Crystal record: SrLaRh (Cmcm)

This crystal was modelled from SrLaCo (Cmcm) by replacing Co by Rh.

We optimised the atoms and lattice with plane-wave r2SCAN, keeping the symmetry. For comparison we relaxed it with the hybrid HSE06, PBEsol and the machine-learned potential SevenNet-l3i5.

Computing times, on virtual CPUs of a shared AMD EPYC server
Method | k-points | One run
r2SCAN | 10×10×10 | 1.9 min on 2 CPUs
PBEsol | 10×10×10 | 61 s on 2 CPUs
r2SCAN+rVV10 | 10×10×10 | 1.8 min on 1 CPU
HSE06 | 10×10×10 | 49 s on 16 CPUs
SevenNet-l3i5 | n/a | under 1 s on 1 CPU
One run is the wall time to compute the 6-atom cell from scratch, at fixed geometry with those k-points, plus any analysis of its bands, orbitals and charges, which differs between methods.

HSE06 tends to make a metal's bands too wide and its moments too large, so a GGA is often nearer to measurement. The density of states is a broadened average over interpolated bands, and can be 20% or more from the value at the Fermi level itself.

{"space_group": "Cmcm (No. 63)", "abc_angstrom": [3.961, 23.827, 4.19], "angles": [90, 90, 90], "sites": [["Rh", "4c", 0, 0.0459, 0.75], ["Sr", "4c", 0, 0.1826, 0.75], ["La", "4c", 0, 0.5625, 0.25]]}

At 0 K, SevenNet-l3i5 finds no imaginary vibration in a supercell of 24 atoms.

Property | r2SCAN | HSE06 | PBEsol | SevenNet-l3i5
Formation energy (eV/atom) | −0.487 | −0.558 | −0.423 | −0.531
Volume per atom (Å³) | 32.95 | 33.00 | 31.37 | 33.30
Bulk modulus (GPa) | n/a | n/a | n/a | 31
Density of states within 0.4 eV of E_F (states/eV per atom) | 0.71 | 0.61 | 0.74 | n/a

It has no band gap in r2SCAN. It has none in HSE06 either.